Monoclinic Y3Sc3Ta2O14 from first principles

Y3Sc3Ta2O14 was built from Y3Lu3Ta2O14 (C2; itself made from Y3TaO7 by substitution) by replacing Lu by Sc.

Method
We optimised the atoms and lattice with plane-wave r2SCAN in VASP, keeping the symmetry. We then ran the hybrid HSE06 (VASP) on the result. For comparison we relaxed it with PBEsol (VASP).

Computing times, on virtual CPUs of a shared Intel Xeon server
Method | k-points | One run
r2SCAN (VASP) | 4×4×3 | 5.3 min on 6 CPUs
PBEsol (VASP) | 4×4×3 | 3 min on 4 CPUs
mBJ (VASP) | 4×4×3 | 13 min on 2 CPUs
HSE06 (VASP) | 2×2×2 | 7.2 min on 16 CPUs
One run is the wall time to compute the 22-atom cell from scratch, at fixed geometry with those k-points, plus any analysis of its bands, orbitals and charges, which differs between methods.

Structure
Monoclinic, C2 (No. 5), with a = 10.257 Å, b = 7.384 Å, c = 7.275 Å, β = 90.4°
O 4c (0.0732, 0.002, 0.750), 4c (0.1434, 0.493, 0.257), 4c (0.3735, 0.010, 0.267), 4c (0.1261, 0.791, 0.017), 4c (0.1214, 0.210, 0.465), 4c (0.3663, 0.320, 0.538), 4c (0.1296, 0.181, 0.058)
Y 4c (0.2310, 0.234, 0.756), 2a (0, 0.532, 0)
Sc 4c (0.2629, 0.269, 0.264), 2b (0, 0.453, 1/2)
Ta 2a (0, 0.000, 0), 2b (0, 0.995, 1/2)

Stability
At 0 K, the machine-learned potential MACE-MPA-0 finds it unstable, with imaginary vibration at the zone centre (down to 91i cm⁻¹).

Properties
Band gap (eV): r2SCAN gives 4.00, HSE06 gives 5.07, PBEsol gives 3.46
Formation energy (eV/atom): r2SCAN gives −3.673, PBEsol gives −3.442
Volume per atom (Å³): r2SCAN gives 12.52, PBEsol gives 12.33
Harmonic-mean electron mass (m_e): r2SCAN gives 1.309, PBEsol gives 1.304

In r2SCAN the gap is indirect; the valence edge is mainly O p; the conduction edge is mainly Ta d.